Relaxed structures: InGaAsSb

In InGaAsSb, every Sb atom was replaced by P or Bi. Each began in the structure of InGaAsSb, and the atoms and the lattice relaxed within its symmetry.

InGaAsSb (P-4m2), relaxed in PBEsol+D3 (GPAW):
{"group": "P-4m2", "cell": {"a": 4.28, "c": 12.173}, "sites": [["As", "1b", 0.5, 0.5, 0], ["As", "1c", 0.5, 0.5, 0.5], ["Ga", "2g", 0, 0.5, 0.8907], ["In", "2g", 0, 0.5, 0.3757], ["Sb", "2e", 0, 0, 0.2335]]}

InGaAsSb (P-4m2), relaxed in SOGGA11-X (VASP):
{"group": "P-4m2", "cell": {"a": 4.326, "c": 12.369}, "sites": [["As", "1b", 0.5, 0.5, 0], ["As", "1c", 0.5, 0.5, 0.5], ["Ga", "2g", 0, 0.5, 0.8904], ["In", "2g", 0, 0.5, 0.3756], ["Sb", "2e", 0, 0, 0.2335]]}

InGaAsP (P-4m2), relaxed in r2SCAN (our DFT code):
{"group": "P-4m2", "cell": {"a": 4.076, "c": 11.642}, "sites": [["As", "1b", 0.5, 0.5, 0], ["As", "1c", 0.5, 0.5, 0.5], ["Ga", "2g", 0, 0.5, 0.8804], ["In", "2g", 0, 0.5, 0.3616], ["P", "2e", 0, 0, 0.2302]]}

InGaAsP (P-4m2), relaxed in SOGGA11-X (VASP):
{"group": "P-4m2", "cell": {"a": 4.079, "c": 11.693}, "sites": [["As", "1b", 0.5, 0.5, 0], ["As", "1c", 0.5, 0.5, 0.5], ["Ga", "2g", 0, 0.5, 0.8802], ["In", "2g", 0, 0.5, 0.3624], ["P", "2e", 0, 0, 0.2314]]}

InGaAsBi (P-4m2), relaxed in r2SCAN (our DFT code):
{"group": "P-4m2", "cell": {"a": 4.382, "c": 12.563}, "sites": [["As", "1b", 0.5, 0.5, 0], ["As", "1c", 0.5, 0.5, 0.5], ["Bi", "2e", 0, 0, 0.2329], ["Ga", "2g", 0, 0.5, 0.8944], ["In", "2g", 0, 0.5, 0.3792]]}

InGaAsBi (P-4m2), relaxed in PBEsol (our DFT code):
{"group": "P-4m2", "cell": {"a": 4.366, "c": 12.515}, "sites": [["As", "1b", 0.5, 0.5, 0], ["As", "1c", 0.5, 0.5, 0.5], ["Bi", "2e", 0, 0, 0.2329], ["Ga", "2g", 0, 0.5, 0.8948], ["In", "2g", 0, 0.5, 0.3793]]}

InGaAsBi (P-4m2), relaxed in PBEsol+D3 (GPAW):
{"group": "P-4m2", "cell": {"a": 4.341, "c": 12.397}, "sites": [["As", "1b", 0.5, 0.5, 0], ["As", "1c", 0.5, 0.5, 0.5], ["Bi", "2e", 0, 0, 0.2337], ["Ga", "2g", 0, 0.5, 0.894], ["In", "2g", 0, 0.5, 0.3795]]}

InGaAsBi (P-4m2), relaxed in HSE06 (our DFT code):
{"group": "P-4m2", "cell": {"a": 4.384, "c": 12.548}, "sites": [["As", "1b", 0.5, 0.5, 0], ["As", "1c", 0.5, 0.5, 0.5], ["Bi", "2e", 0, 0, 0.2336], ["Ga", "2g", 0, 0.5, 0.8938], ["In", "2g", 0, 0.5, 0.3792]]}

InGaAsBi (P-4m2), held on the lattice of InGaAsSb, relaxed in r2SCAN (our DFT code):
{"group": "P-4m2", "cell": {"a": 4.321, "c": 12.303}, "sites": [["As", "1b", 0.5, 0.5, 0], ["As", "1c", 0.5, 0.5, 0.5], ["Bi", "2e", 0, 0, 0.2324], ["Ga", "2g", 0, 0.5, 0.895], ["In", "2g", 0, 0.5, 0.3791]]}

InGaAsBi (P-4m2), held on the lattice of InGaAsSb, relaxed in PBEsol (our DFT code):
{"group": "P-4m2", "cell": {"a": 4.307, "c": 12.244}, "sites": [["As", "1b", 0.5, 0.5, 0], ["As", "1c", 0.5, 0.5, 0.5], ["Bi", "2e", 0, 0, 0.2323], ["Ga", "2g", 0, 0.5, 0.8955], ["In", "2g", 0, 0.5, 0.3793]]}

InGaAsBi (P-4m2), held on the lattice of InGaAsSb, relaxed in HSE06 (our DFT code):
{"group": "P-4m2", "cell": {"a": 4.323, "c": 12.288}, "sites": [["As", "1b", 0.5, 0.5, 0], ["As", "1c", 0.5, 0.5, 0.5], ["Bi", "2e", 0, 0, 0.2331], ["Ga", "2g", 0, 0.5, 0.8944], ["In", "2g", 0, 0.5, 0.3792]]}
